Relaxed structures: Mg2AlBiO6

In Mg2AlBiO6, every Mg atom was replaced by Zn or Cd. Each began in the structure of Mg2AlBiO6, and the atoms and the lattice relaxed within its symmetry.

Cd2AlBiO6 (R3), relaxed in r2SCAN:
{"group": "R3", "cell": {"a": 5.455, "c": 13.64}, "sites": [["Al", "3a", 0, 0, 0.5022], ["Bi", "3a", 0, 0, 0.0027], ["Cd", "3a", 0, 0, 0.2373], ["Cd", "3a", 0, 0, 0.7363], ["O", "9b", 0.0262, 0.4117, 0.2565], ["O", "9b", 0.0693, 0.7287, 0.0965]]}

Cd2AlBiO6 (R3), held on the lattice of Mg2AlBiO6, relaxed in r2SCAN:
{"group": "R3", "cell": {"a": 5.16, "c": 13.778}, "sites": [["Al", "3a", 0, 0, 0.4961], ["Bi", "3a", 0, 0, 0.9969], ["Cd", "3a", 0, 0, 0.2596], ["Cd", "3a", 0, 0, 0.7669], ["O", "9b", 0.0084, 0.5993, 0.2365], ["O", "9b", 0.0834, 0.3589, 0.0779]]}

Cd2AlBiO6 (R3), held on the lattice of Mg2AlBiO6, relaxed in PBEsol:
{"group": "R3", "cell": {"a": 5.176, "c": 13.784}, "sites": [["Al", "3a", 0, 0, 0.4965], ["Bi", "3a", 0, 0, 0.9973], ["Cd", "3a", 0, 0, 0.2613], ["Cd", "3a", 0, 0, 0.7679], ["O", "9b", 0.0077, 0.6025, 0.2359], ["O", "9b", 0.0812, 0.3616, 0.0773]]}
